Relaxed structures: PtZn2

In PtZn2, one Pt atom in 8 was replaced by Ni, Cu or Au. All runs used one cell of 24 atoms, in which the atoms and the lattice relaxed.

Ni substituting for Pt in PtZn2 (Fm-3m), 1 in 8, relaxed in PBE (VASP):
{"group": "Fm-3m", "cell": {"a": 11.89}, "sites": [["Ni", "4a", 0, 0, 0], ["Pt", "4b", 0, 0, 0.5], ["Pt", "24d", 0, 0.25, 0.25], ["Zn", "32f", 0.1207, 0.1207, 0.1207], ["Zn", "32f", 0.1253, 0.1253, 0.3747]]}

Cu substituting for Pt in PtZn2 (Fm-3m), 1 in 8, relaxed in PBE (VASP):
{"group": "Fm-3m", "cell": {"a": 11.927}, "sites": [["Cu", "4a", 0, 0, 0], ["Pt", "4b", 0, 0, 0.5], ["Pt", "24d", 0, 0.25, 0.25], ["Zn", "32f", 0.1237, 0.1237, 0.1237], ["Zn", "32f", 0.1251, 0.1251, 0.3749]]}

Au substituting for Pt in PtZn2 (Fm-3m), 1 in 8, relaxed in PBE (VASP):
{"group": "Fm-3m", "cell": {"a": 12.001}, "sites": [["Au", "4a", 0, 0, 0], ["Pt", "4b", 0, 0, 0.5], ["Pt", "24d", 0, 0.25, 0.25], ["Zn", "32f", 0.1247, 0.1247, 0.3753], ["Zn", "32f", 0.1286, 0.1286, 0.1286]]}
